Tetragonal BaCaAg4Ge4 from first principles

BaCaAg4Ge4 was derived from BaAg2Ge2 (I4/mmm) by making a 1 + 1 superlattice of Ba and Ca (001) planes.

How was it computed?
Structure relaxed by r2SCAN in the program VASP. Relaxed separately: PBEsol (VASP) and the machine-learned potential PET-MAD-S 1.6.

Computing times, on virtual CPUs of a shared Intel Xeon server
Method | k-points | One run
r2SCAN (VASP) | 7×7×3 | not given
r2SCAN (GPAW) | 7×7×3 | 1.8 min on 4 CPUs
PBEsol (VASP) | 7×7×3 | not given
MGGAC (VASP) | 7×7×3 | not given
PET-MAD-S 1.6 | n/a | under 1 s on 1 CPU
One run is the wall time to compute the 10-atom cell from scratch, at fixed geometry with those k-points, plus any analysis of its bands, orbitals and charges, which differs between methods.

The density of states is a broadened average over interpolated bands, and can be 20% or more from the value at the Fermi level itself.

What does the calculation predict?
Property | r2SCAN | PBEsol | PET-MAD-S 1.6
Formation energy (eV/atom) | −0.333 | −0.355 | −0.335
Volume per atom (Å³) | 21.69 | 21.01 | 21.65
Bulk modulus (GPa) | n/a | n/a | 67
Density of states within 0.4 eV of E_F (states/eV per atom) | 0.33 | 0.34 | n/a

It has no band gap in r2SCAN, and the states at the Fermi level are mainly Ge p and Ag d.

What is known of its stability?
At 0 K, PET-MAD-S 1.6 finds no imaginary vibration in a supercell of 40 atoms.

Where are the atoms?
The crystal is tetragonal (P4/mmm). Its primitive cell in JSON:
{"lattice_angstrom": [[0.0, -4.4844, 0.0], [-4.4844, 0.0, 0.0], [0.0, 0.0, -10.7855]], "species": ["Ge", "Ge", "Ge", "Ge", "Ag", "Ag", "Ag", "Ag", "Ca", "Ba"], "fractional": [[0.5, 0.5, 0.8885], [0.0, 0.0, 0.3833], [0.0, 0.0, 0.6167], [0.5, 0.5, 0.1115], [0.0, 0.5, 0.7581], [0.5, 0.0, 0.2419], [0.5, 0.0, 0.7581], [0.0, 0.5, 0.2419], [0.0, 0.0, 0.0], [0.5, 0.5, 0.5]]}